InSnAs (I4mm)

This crystal was built from InSnBi (I4mm) by replacing Bi by As.

We optimised the atoms and lattice with plane-wave PBEsol in VASP, keeping the symmetry. We then ran the hybrid HSE06 (VASP) on the result. For comparison we relaxed it with the machine-learned potential PET-OMat-S and r2SCAN (VASP).

Computing times, on virtual CPUs of a shared Intel Xeon server
Method | k-points | One run
PBEsol (VASP) | 10×10×10 | 35 s on 1 CPU
r2SCAN (VASP) | 10×10×10 | 2 min on 1 CPU
SCAN+rVV10 (VASP) | 10×10×10 | 2.8 min on 1 CPU
HSE06 (VASP) | 10×10×10 | 8.8 min on 16 CPUs
RPA@r2SCAN (VASP) | n/a | 33 min on 16 CPUs
PET-OMat-S | n/a | under 1 s on 1 CPU
One run is the wall time to compute the 3-atom cell from scratch, at fixed geometry with those k-points, plus any analysis of its bands, orbitals and charges, which differs between methods. HSE06 (VASP) takes its exact exchange from every second k-point along each axis. The RPA's time for a cell covers about twenty starts of its program, on the primitive cell and several k-meshes, which count as one run.

A machine-learned potential finds that this structure, once disturbed, distorts and gains at least 119 meV per atom. PBEsol: This metal's shear constants change too much with the k-mesh or smearing to give. The Fermi velocity is from interpolated bands, which at times puts it 10 to 20% too low. HSE06 tends to make a metal's bands too wide and its moments too large, so a GGA is often nearer to measurement. The density of states is a broadened average over interpolated bands, and can be 20% or more from the value at the Fermi level itself.

The crystal is tetragonal (I4mm). Its primitive cell in extended XYZ format, in Å:
3
Lattice="-3.5509 0 0 0 3.5509 0 1.7754 -1.7754 -5.627" pbc="T T T"
In -1.775 1.775 -5.396
Sn -1.775 1.775 -2.066
As 0 0 -3.613

At 0 K, PBEsol finds no imaginary vibration at the zone centre, though PET-OMat-S finds it unstable, with imaginary vibration in a supercell of 24 atoms (down to 28i cm⁻¹). In PBEsol it is unstable against its elements. The RPA's numerical error is about 5 meV per atom in a crystal with a clear gap and 15 in one without, or at times three times that, so it doesn't resolve smaller differences. In RPA@r2SCAN (VASP), at the PBEsol geometry and so with some strain energy, this crystal's formation energy from the elements is 0.079 eV/atom.

Property | Method and value
Formation energy (eV/atom) | PBEsol gives 0.035, PET-OMat-S gives 0.062, r2SCAN gives 0.127
Volume per atom (Å³) | PBEsol gives 23.65, PET-OMat-S gives 26.26, r2SCAN gives 25.10
Bulk modulus (GPa) | PBEsol gives 47, PET-OMat-S gives 28
Density of states at E_F (states/eV per atom) | PBEsol gives 0.48, HSE06 gives 0.40, r2SCAN gives 0.46
Highest phonon at Γ (cm⁻¹) | PBEsol gives 109, PET-OMat-S gives 122, r2SCAN gives 114
Mean Fermi velocity (10⁵ m/s) | PBEsol gives 9.9, HSE06 gives 11.5, r2SCAN gives 9.7

It has no band gap in PBEsol, and the states at the Fermi level are mainly As p and Sn p. It has none in HSE06 either.